Relaxed structures: Sr4Sn2Bi5

One point defect at a time was put into Sr4Sn2Bi5: Sn vacancy; Bi vacancy (site 3 of 3). The perfect cell has 33 atoms. Its lattice was held, and the atoms relaxed.

Sr4Sn2Bi5 (P-1), relaxed in r2SCAN:
{"group": "P-1", "cell": {"a": 4.693, "b": 8.161, "c": 10.109, "alpha": 95.4, "beta": 90.0, "gamma": 90.0}, "sites": [["Bi", "1d", 0.5, 0, 0], ["Bi", "2i", 0.4995, 0.6474, 0.1514], ["Bi", "2i", 0.4999, 0.9556, 0.6726], ["Sn", "2i", 0.4995, 0.4167, 0.3689], ["Sr", "2i", 0, 0.7489, 0.4146], ["Sr", "2i", 0.0003, 0.7156, 0.8797]]}

Sr4Sn2Bi5 (P-1), relaxed in PBEsol:
{"group": "P-1", "cell": {"a": 4.656, "b": 8.025, "c": 9.946, "alpha": 96.29, "beta": 90.0, "gamma": 90.0}, "sites": [["Bi", "1d", 0.5, 0, 0], ["Bi", "2i", 0.4993, 0.6454, 0.1416], ["Bi", "2i", 0.5, 0.9628, 0.6693], ["Sn", "2i", 0.4997, 0.4153, 0.3665], ["Sr", "2i", 0.0001, 0.7438, 0.4156], ["Sr", "2i", 0.0001, 0.7174, 0.8766]]}

A neutral Sn vacancy in Sr4Sn2Bi5 (P-1), 33-atom cell, relaxed in r2SCAN:
32
Lattice="8.1604 -4.6929 0.0448 -1.0068 4.6929 10.0584 -8.1604 -9.3857 -0.0448" pbc="T T T"
Bi -0.016 -11.736 0.126
Bi 0.061 -7.053 0.099
Bi -3.077 -11.743 1.169
Sr 2.191 -4.655 1.234
Bi -3.304 -7.075 1.279
Sr -6.075 -9.37 1.362
Sr 2.14 -9.431 1.41
Bi 5.204 -7.009 1.393
Bi 0.22 -11.729 3.435
Bi 0.041 -6.979 3.361
Bi 0.084 -2.392 3.438
Sn 3.031 -6.972 3.707
Sn 3.101 -2.366 3.71
Sr -2.382 -9.446 3.974
Sr -2.499 -4.692 4.048
Sr 5.757 -4.652 4.112
Sr -6.732 -4.669 5.918
Sr 1.453 -4.701 5.987
Sr 1.477 -0.008 5.972
Sn -4.101 -7.043 6.08
Sn -4.091 -2.31 6.341
Sn 4.126 -2.412 6.398
Bi -1.224 -7.041 6.721
Bi -1.057 -2.352 6.687
Bi -1.059 2.354 6.716
Bi -5.898 -6.996 8.592
Sr -3.115 -4.65 8.746
Sr 5.011 0.003 8.725
Bi -6.153 -2.383 8.831
Bi 1.983 -2.366 8.776
Sr -3.191 -0.051 8.867
Bi -1.053 2.367 10.03

A neutral Sn vacancy in Sr4Sn2Bi5 (P-1), 33-atom cell, relaxed in PBEsol:
32
Lattice="8.0254 -4.6556 -0.0187 -1.0674 4.6556 9.8889 -8.0254 -9.3112 0.0187" pbc="T T T"
Bi -0.008 -11.65 0.098
Bi 0.001 -7.034 0.102
Bi -2.999 -11.67 1.235
Sr 2.129 -4.622 1.166
Bi 5.087 -6.919 1.306
Sr 2.11 -9.361 1.381
Sr -5.917 -9.289 1.371
Bi -3.184 -7.01 1.364
Bi -0.062 -6.921 3.331
Bi 0.241 -11.646 3.393
Bi -0.003 -2.373 3.36
Sn 2.946 -6.9 3.596
Sn 3 -2.377 3.606
Sr -2.39 -9.403 3.969
Sr -2.532 -4.626 4.031
Sr 5.623 -4.609 4.028
Sr 1.384 -4.674 5.841
Sr 1.44 -0.046 5.834
Sn -4.133 -6.984 5.911
Sr -6.648 -4.585 5.866
Sn 4.015 -2.435 6.284
Sn -4.058 -2.243 6.28
Bi -1.227 -6.97 6.609
Bi -1.051 -2.338 6.595
Bi -1.015 2.326 6.588
Bi -5.926 -6.954 8.46
Sr 4.843 0.023 8.496
Sr -3.182 -4.646 8.593
Bi 1.882 -2.37 8.615
Bi -6.114 -2.338 8.684
Sr -3.204 -0.036 8.762
Bi -1.091 2.389 9.864

A neutral Bi vacancy (site 3 of 3) in Sr4Sn2Bi5 (P-1), 33-atom cell, relaxed in r2SCAN:
32
Lattice="8.1604 -4.6929 0.0448 -1.0068 4.6929 10.0584 -8.1604 -9.3857 -0.0448" pbc="T T T"
Bi 0.111 -7.076 0.061
Sr 2.283 -9.456 1.151
Sr -5.962 -9.347 1.208
Bi -3.123 -11.704 1.327
Sr 2.211 -4.688 1.311
Bi 5.158 -7.08 1.569
Bi -2.974 -7.044 1.68
Bi 0.079 -2.392 3.164
Bi 0.242 -11.667 3.262
Bi 0.003 -7.04 3.296
Sn 3.052 -7.189 3.74
Sn 3.059 -2.216 3.747
Sn -5.06 -7.042 3.836
Sr 5.837 -4.628 3.837
Sr -2.467 -9.444 4.163
Sr -2.492 -4.661 4.266
Sr 1.219 -4.721 5.877
Sr -6.816 -4.59 5.889
Sr 1.378 -0.063 5.925
Sn 4.164 -2.926 6.346
Sn -4.012 -1.76 6.265
Sn -4.389 -7.035 6.62
Bi -1.112 2.346 6.631
Bi -1.394 -7.047 6.752
Bi -1.142 -2.318 6.768
Bi -6.026 -2.343 8.409
Bi 2.117 -2.338 8.517
Sr -3.192 -4.562 8.844
Sr 5.023 -0.135 8.89
Sr -3.1 -0.009 9.123
Bi -0.749 2.344 9.869
Bi -1.063 -7.033 9.967

A neutral Bi vacancy (site 3 of 3) in Sr4Sn2Bi5 (P-1), 33-atom cell, relaxed in PBEsol:
32
Lattice="8.0254 -4.6556 -0.0187 -1.0674 4.6556 9.8889 -8.0254 -9.3112 0.0187" pbc="T T T"
Bi 0.036 -7.004 0.006
Sr 2.185 -9.315 1.188
Sr -5.938 -9.327 1.295
Sr 2.112 -4.635 1.27
Bi 5.158 -6.996 1.365
Bi 4.947 -2.324 1.37
Bi -2.985 -6.987 1.454
Bi 0.021 -11.601 3.186
Bi -0.039 -2.349 3.241
Bi -0.077 -6.992 3.281
Sn 2.971 -7.001 3.592
Sn -5.055 -6.988 3.689
Sn 2.962 -2.287 3.651
Sr 5.561 -4.641 3.998
Sr -2.519 -9.322 4.119
Sr -2.51 -4.653 4.149
Sr 1.402 -4.68 5.827
Sr -6.644 -4.593 5.771
Sr 1.425 -0.025 5.758
Sn 4.075 -2.47 6.289
Sn -4.014 -2.236 6.254
Sn -4.21 -6.962 6.42
Bi -0.999 2.332 6.528
Bi -1.2 -6.978 6.566
Bi -1.022 -2.326 6.604
Bi -6.076 -2.386 8.545
Bi 1.905 -2.249 8.489
Sr -3.194 -4.639 8.689
Sr -3.18 -0.016 8.735
Sr 4.873 -0.021 8.663
Bi -0.954 2.316 9.741
Bi -1.057 -6.971 9.846
